Relaxed structures: NaSr3Sb2H

Films of NaSr3Sb2H were cut with (010) or (100) faces. Each has the bulk's composition, and bare surfaces. Indices refer to the conventional cell of the ordered crystal (Immm). On the tetragonal axes of the simpler crystal in which Na and Sr aren't told apart, (010) is of the type {100} and (100) is of the type {100}. The in-plane lattice was held at the bulk's, and all atoms relaxed.

NaSr3Sb2H (Immm), relaxed in PBEsol:
{"group": "Immm", "cell": {"a": 4.706, "b": 4.896, "c": 17.424}, "sites": [["H", "2b", 0, 0.5, 0.5], ["Na", "2a", 0, 0, 0], ["Sb", "4j", 0, 0.5, 0.1352], ["Sr", "2c", 0, 0, 0.5], ["Sr", "4j", 0, 0.5, 0.3261]]}

The (010) surface of NaSr3Sb2H (Immm), 12.2 Å film, relaxed in r2SCAN:
35
Lattice="17.6385 0 0 0 4.7623 0 0 0 22.7915" pbc="T T F"
Sr 0 2.381 5.997
H 8.819 0 6.319
Na 8.819 2.381 6.479
Sb 2.328 0 6.555
Sb 15.311 0 6.555
Sr 5.414 0 6.819
Sr 12.225 0 6.819
Na 0 0 8.735
Sr 8.819 0 8.877
H 0 2.381 8.876
Sr 2.804 2.381 8.882
Sb 6.439 2.381 8.891
Sb 11.199 2.381 8.891
Sr 14.835 2.381 8.882
Sb 2.373 0 11.396
Sr 5.624 0 11.396
H 8.819 0 11.396
Sr 12.015 0 11.396
Sb 15.265 0 11.396
Sr 0 2.381 11.396
Na 8.819 2.381 11.396
Sr 8.819 0 13.915
H 0 2.381 13.915
Sr 2.804 2.381 13.909
Sb 6.439 2.381 13.9
Sb 11.199 2.381 13.9
Sr 14.835 2.381 13.909
Na 0 0 14.057
Sr 5.414 0 15.972
Sr 12.225 0 15.972
Sb 2.328 0 16.236
Sb 15.311 0 16.236
Na 8.819 2.381 16.312
H 8.819 0 16.472
Sr 0 2.381 16.795

The (010) surface of NaSr3Sb2H (Immm), 12.2 Å film, relaxed in PBEsol:
35
Lattice="17.4235 0 0 0 4.7058 0 0 0 22.7915" pbc="T T F"
Sr 0 2.353 6.08
H 8.712 0 6.361
Na 8.712 2.353 6.489
Sb 2.299 0 6.612
Sb 15.124 0 6.612
Sr 5.363 0 6.865
Sr 12.06 0 6.865
Na 0 0 8.786
Sr 8.712 0 8.893
H 0 2.353 8.883
Sr 2.787 2.353 8.919
Sb 6.359 2.353 8.928
Sb 11.064 2.353 8.928
Sr 14.637 2.353 8.919
Sb 2.346 0 11.396
Sr 5.577 0 11.396
H 8.712 0 11.396
Sr 11.846 0 11.396
Sb 15.078 0 11.396
Sr 0 2.353 11.396
Na 8.712 2.353 11.396
Sr 8.712 0 13.898
H 0 2.353 13.909
Sr 2.787 2.353 13.872
Sb 6.359 2.353 13.863
Sb 11.064 2.353 13.863
Sr 14.637 2.353 13.872
Na 0 0 14.005
Sr 5.363 0 15.926
Sr 12.06 0 15.926
Sb 2.299 0 16.18
Sb 15.124 0 16.18
Na 8.712 2.353 16.302
H 8.712 0 16.431
Sr 0 2.353 16.712

The (100) surface of NaSr3Sb2H (Immm), 11.8 Å film, relaxed in r2SCAN:
35
Lattice="17.6385 0 0 0 4.9464 0 0 0 22.4112" pbc="T T F"
Na 8.819 2.473 5.689
H 0 0 6.445
Sb 6.458 0 6.449
Sb 11.181 0 6.449
Sr 0 2.473 6.467
Sr 3.362 0 6.729
Sr 14.277 0 6.729
Sr 8.819 0 8.693
Na 0 0 8.82
Sb 2.36 2.473 8.78
Sr 5.96 2.473 8.805
Sr 11.679 2.473 8.805
Sb 15.279 2.473 8.78
H 8.819 2.473 8.961
H 0 0 11.206
Sr 3.18 0 11.206
Sb 6.429 0 11.206
Sb 11.21 0 11.206
Sr 14.459 0 11.206
Sr 0 2.473 11.206
Na 8.819 2.473 11.206
H 8.819 2.473 13.451
Na 0 0 13.592
Sb 2.36 2.473 13.632
Sr 5.96 2.473 13.606
Sr 11.679 2.473 13.606
Sb 15.279 2.473 13.632
Sr 8.819 0 13.718
Sr 3.362 0 15.683
Sr 14.277 0 15.683
Sr 0 2.473 15.944
H 0 0 15.966
Sb 6.458 0 15.962
Sb 11.181 0 15.962
Na 8.819 2.473 16.722

The (100) surface of NaSr3Sb2H (Immm), 11.8 Å film, relaxed in PBEsol:
35
Lattice="17.4235 0 0 0 4.8957 0 0 0 22.4112" pbc="T T F"
Na 8.712 2.448 5.772
H 0 0 6.506
Sb 6.377 0 6.494
Sb 11.046 0 6.494
Sr 0 2.448 6.494
Sr 3.289 0 6.776
Sr 14.134 0 6.776
Sr 8.712 0 8.725
Na 0 0 8.842
Sb 2.331 2.448 8.816
Sr 5.869 2.448 8.84
Sr 11.554 2.448 8.84
Sb 15.093 2.448 8.816
H 8.712 2.448 8.969
H 0 0 11.206
Sr 3.111 0 11.206
Sb 6.344 0 11.206
Sb 11.079 0 11.206
Sr 14.313 0 11.206
Sr 0 2.448 11.206
Na 8.712 2.448 11.206
H 8.712 2.448 13.442
Na 0 0 13.569
Sb 2.331 2.448 13.596
Sr 5.869 2.448 13.572
Sr 11.554 2.448 13.572
Sb 15.093 2.448 13.596
Sr 8.712 0 13.687
Sr 3.289 0 15.635
Sr 14.134 0 15.635
H 0 0 15.905
Sb 6.377 0 15.917
Sb 11.046 0 15.917
Sr 0 2.448 15.917
Na 8.712 2.448 16.639
